GdCo9In4 (I4/mcm)

The starting structure is that of NdCo9Ga4 (I4/mcm), with Nd replaced by Gd, and Ga replaced by In.

VASP relaxed the atoms and the lattice in PBE+U, with PBE PAW potentials (Co, In_d, Gd), a 520 eV cutoff, Gaussian smearing of 0.1 eV, U = 6 eV on Gd f and 4×4×4 k-points along the computed cell's own vectors. The spins are collinear and spin–orbit coupling is left out, so no moment has an orbital part. An atom's moment is the part within a sphere round it, so the atoms' moments needn't add up to the cell's. In a test, such moments on V to Ni lay typically 0.2 to 0.4 μB from measured ordered moments. In a test, a search of spin orders like the one below ended with antiparallel spins for three in four known antiferromagnets, and with parallel ones for seven in eight ferromagnets.

Computing times, on virtual CPUs of a shared Intel Xeon server
Method | k-points | Work | Runs | Total CPU time
PBE+U (VASP) | 4×4×4 | 1 cell of 28 atoms, relaxed | 3 | 16 h
A total includes any relaxation, mostly from another method's geometry, and further runs for band edges, spin states, other properties or references, whose cells and meshes can differ.

The PBE+U formation energy is against the pure elements, each relaxed by the same method, and has no fitted corrections. In a test on known compounds, such values lay typically 0.05 eV per atom from measured enthalpies, and over 0.18 in one case of ten.

The crystal is tetragonal, I4/mcm (No. 140), with a = 8.464 Å, c = 12.052 Å. These and the sites are of the conventional cell, and the computed one has 28 atoms.

Element | Site | Position | Spin moment in PBE+U (μB)
Co | 16k | 0.1937, 0.0503, 0 | 1.49
Co | 16l | 0.3995, 0.1005, 0.1702 | 1.12
Co | 4d | 0, 1/2, 0 | 1.56
In | 16l | 0.1907, 0.3093, 0.1311 | −0.07
Gd | 4a | 0, 0, 1/4 | −6.99

Net spin moment of the 28-atom cell: PBE+U gives 7.89 μB
Formation energy: PBE+U gives 0.071 eV/atom
Volume: PBE+U gives 15.42 Å³ per atom

In PBE+U the state given has antiparallel spins that don't cancel, and no gap or one of under 0.1 eV. Its spins started with sizes of 2.5 μB on Co and 7 μB on Gd. The crystal was first relaxed from a start with the spin of Gd opposed to those of the 3d metals, and one other pattern of signs was then tried at that geometry. The first state is the one given. The other had parallel spins, with a net moment of 37.28 μB for this cell, and lay 7 meV per atom of Co or Gd above it. So small a difference leaves the true order open. The relaxation kept the symmetry of the atoms and their starting spins. Any distortions of under 0.02 Å were then averaged out.

As the formation energy is positive, the crystal is unstable against its elements in this method.